Relaxed structures: Se

The amount of Ge in Se was varied, by putting it in place of one Se atom in cells of 27, 18 and 9 atoms. In each cell the atoms and the lattice relaxed.

Se (P3121), relaxed in r2SCAN+rVV10:
{"group": "P3_121", "cell": {"a": 4.297, "c": 5.037}, "sites": [["Se", "3a", 0, 0.2283, "2/3"]]}

Ge substituting for Se in Se (P3121), 3.7% Ge, relaxed in r2SCAN+rVV10:
27
Lattice="0 7.3988 5.1066 -6.3442 3.6227 -5.0006 -6.3442 -3.6227 5.0006" pbc="T T T"
Ge -5.106 3.64 -3.322
Se -6.67 4.599 -1.656
Se -2.616 2.783 0.047
Se -6.751 2.907 0.001
Se -4.692 6.532 0.109
Se -6.67 10.079 0.118
Se -11.124 2.302 0.332
Se -7.372 0.017 1.679
Se -3.469 0.017 1.679
Se -9.625 3.485 1.728
Se -5.354 3.709 1.748
Se -7.559 7.333 1.71
Se -3.281 7.57 1.735
Se -1.215 3.722 1.754
Se -4.78 8.754 3.131
Se -4.814 0.764 3.39
Se -8.9 0.866 3.356
Se -11.036 4.524 3.354
Se -6.877 4.56 3.389
Se -2.69 4.587 3.41
Se -8.96 8.273 3.416
Se -2.69 2.846 5.054
Se -6.877 2.873 5.075
Se -8.9 6.567 5.108
Se -4.814 6.669 5.074
Se -5.354 3.724 6.716
Se -6.751 4.526 8.463

Ge substituting for Se in Se (P3121), 3.7% Ge, relaxed in rVV10:
27
Lattice="0 7.3043 5.1835 -6.3466 3.6041 -5.116 -6.3466 -3.6041 5.116" pbc="T T T"
Ge -5.127 3.615 -3.403
Se -6.783 4.592 -1.692
Se -2.632 2.736 0.009
Se -6.804 2.809 -0.013
Se -4.753 6.387 0.047
Se -6.783 9.941 0.069
Se -11.122 2.408 0.253
Se -7.321 0.011 1.713
Se -3.326 0.011 1.713
Se -7.51 7.268 1.72
Se -3.222 7.379 1.736
Se -9.568 3.55 1.758
Se -5.318 3.653 1.753
Se -1.163 3.662 1.774
Se -4.776 8.522 3.24
Se -4.786 0.843 3.419
Se -8.905 0.916 3.416
Se -11.1 4.542 3.446
Se -6.876 4.555 3.446
Se -2.734 4.554 3.457
Se -8.979 8.193 3.484
Se -6.876 2.771 5.163
Se -2.734 2.772 5.152
Se -8.905 6.409 5.193
Se -4.786 6.483 5.19
Se -5.318 3.673 6.856
Se -6.804 4.517 8.623

Ge substituting for Se in Se (P3121), 5.56% Ge, relaxed in r2SCAN+rVV10:
18
Lattice="0 7.0632 0.1075 -6.3957 -3.5316 -0.0538 0 0.1518 10.1198" pbc="T T T"
Se -2.67 2.648 0.049
Se -0.351 6.176 0.134
Se -4.772 -1.209 0.264
Se -3.337 0.025 1.687
Ge -5.138 3.557 1.74
Se -1.234 3.557 1.74
Se -4.772 1.259 3.109
Se -0.351 0.938 3.347
Se -2.67 4.466 3.432
Se -4.855 -0.807 5.114
Se -2.666 2.727 5.121
Se -0.416 6.356 5.155
Se -3.47 0.101 6.747
Se -5.318 3.633 6.8
Se -1.211 3.633 6.8
Se -0.416 0.91 8.446
Se -4.855 1.01 8.379
Se -2.666 4.538 8.479

Ge substituting for Se in Se (P3121), 5.56% Ge, relaxed in rVV10:
18
Lattice="0 7.1275 0.0967 -6.3525 -3.5637 -0.0484 0 0.1349 10.3022" pbc="T T T"
Se -2.622 2.63 0.044
Se -0.45 6.195 0.097
Se -4.741 -1.153 0.198
Se -3.214 0.022 1.717
Ge -5.124 3.586 1.765
Se -1.103 3.586 1.765
Se -4.741 1.198 3.236
Se -0.45 0.978 3.433
Se -2.622 4.542 3.487
Se -4.835 -0.871 5.21
Se -2.682 2.746 5.206
Se -0.477 6.34 5.219
Se -3.36 0.09 6.868
Se -5.264 3.654 6.916
Se -1.142 3.654 6.917
Se -4.835 1.051 8.527
Se -0.477 0.968 8.614
Se -2.682 4.562 8.627

Ge substituting for Se in Se (P3121), 11.1% Ge, relaxed in r2SCAN+rVV10:
9
Lattice="2.042 -3.5618 -5.2149 -4.1157 -0.1892 -5.0939 2.1638 3.3971 -5.0488" pbc="T T T"
Ge 1.264 -0.339 -13.61
Se -0.383 0.585 -11.949
Se -0.379 -1.186 -10.181
Se 1.012 -0.154 -8.548
Se -0.508 1.02 -7.125
Se 1.542 -2.789 -6.828
Se -0.576 -1.023 -5.025
Se 1.695 2.534 -4.977
Se 0.9 -0.228 -3.452

Ge substituting for Se in Se (P3121), 11.1% Ge, relaxed in rVV10:
9
Lattice="2.0679 -3.6104 -5.258 -4.1657 -0.1645 -5.1537 2.1613 3.4447 -5.103" pbc="T T T"
Ge 1.249 -0.326 -13.734
Se -0.475 0.677 -12.064
Se -0.418 -1.193 -10.308
Se 1.081 -0.146 -8.644
Se -0.549 0.992 -7.143
Se 1.55 -2.772 -6.889
Se -0.572 -1.071 -5.101
Se 1.633 2.555 -5.039
Se 0.983 -0.203 -3.498
